Trigonal Ga4TeSe3 from first principles

Ga4TeSe3 was derived from Ga4TeSe3 (P3m1; itself made from GaSe by substitution) by rearranging the Se and Te atoms into a pattern of space group P-3m1.

How was it computed?
PBE+D3(BJ): plane-wave DFT (GPAW), gave the structure
HSE06@PBE: hybrid DFT (GPAW), at the PBE+D3(BJ) geometry

Computing times, on virtual CPUs of a shared server
Method | k-points | One run
PBE+D3(BJ) (GPAW) | 8×8×1 | 2 min on 2 CPUs
HSE06@PBE (GPAW) | 5×5×1 | 2.3 min on 4 CPUs
One run is the wall time to compute the 16-atom cell from scratch, at fixed geometry with those k-points, plus any analysis of its bands, orbitals and charges, which differs between methods.

Spin-orbit coupling is left out of the properties listed below, though the crystal holds Te.

Where are the atoms?
The crystal is trigonal, P-3m1 (No. 164), with a = 3.856 Å, c = 32.244 Å. Its sites are Ga 2d (1/3, 2/3, 0.1604), 2d (2/3, 1/3, 0.3398), 2d (1/3, 2/3, 0.0843), 2d (2/3, 1/3, 0.4156); Se 2d (2/3, 1/3, 0.0487), 2d (1/3, 2/3, 0.4513), 2d (2/3, 1/3, 0.1961); Te 2d (1/3, 2/3, 0.2969).

What does the calculation predict?
Property | PBE+D3(BJ) | HSE06@PBE
Band gap (eV) | 0.45 | 1.08
Formation energy (eV/atom) | −0.483 | n/a
Volume per atom (Å³) | 25.95 | n/a
Harmonic-mean electron mass (m_e) | 0.089 | n/a
Harmonic-mean hole mass (m_e) | 0.15 | n/a

In PBE+D3(BJ) the gap is direct in this ordered cell; the valence edge is mainly Se p and Ga p; the conduction edge is mainly Ga s, Se s and Se p.